Relaxed structures: NbO2

Biaxial strain was applied to NbO2 in the (001) plane. Positive strain is tensile. The atoms and the rest of the lattice relaxed, so that the only stress is the imposed one.

NbO2 (I41/amd), -3% biaxial strain in the (001) plane, relaxed in PBEsol (VASP):
{"group": "I4_1/amd", "origin": 2, "cell": {"a": 3.882, "c": 8.794}, "sites": [["Nb", "4a", 0, 0.25, 0.875], ["O", "8e", 0, 0.25, 0.1208]]}

NbO2 (I41/amd), -1.5% biaxial strain in the (001) plane, relaxed in PBEsol (VASP):
{"group": "I4_1/amd", "origin": 2, "cell": {"a": 3.942, "c": 8.751}, "sites": [["Nb", "4a", 0, 0.25, 0.875], ["O", "8e", 0, 0.25, 0.1207]]}

NbO2 (I41/amd), +1.5% biaxial strain in the (001) plane, relaxed in PBEsol (VASP):
{"group": "I4_1/amd", "origin": 2, "cell": {"a": 4.062, "c": 8.667}, "sites": [["Nb", "4a", 0, 0.25, 0.875], ["O", "8e", 0, 0.25, 0.1201]]}

NbO2 (I41/amd), +3% biaxial strain in the (001) plane, relaxed in PBEsol (VASP):
{"group": "I4_1/amd", "origin": 2, "cell": {"a": 4.122, "c": 8.627}, "sites": [["Nb", "4a", 0, 0.25, 0.875], ["O", "8e", 0, 0.25, 0.1196]]}

NbO2 (I41/amd), +3% biaxial strain in the (001) plane, other dimensions held, relaxed in PBEsol (VASP):
{"group": "I4_1/amd", "origin": 2, "cell": {"a": 4.122, "c": 8.708}, "sites": [["Nb", "4a", 0, 0.25, 0.875], ["O", "8e", 0, 0.25, 0.1183]]}
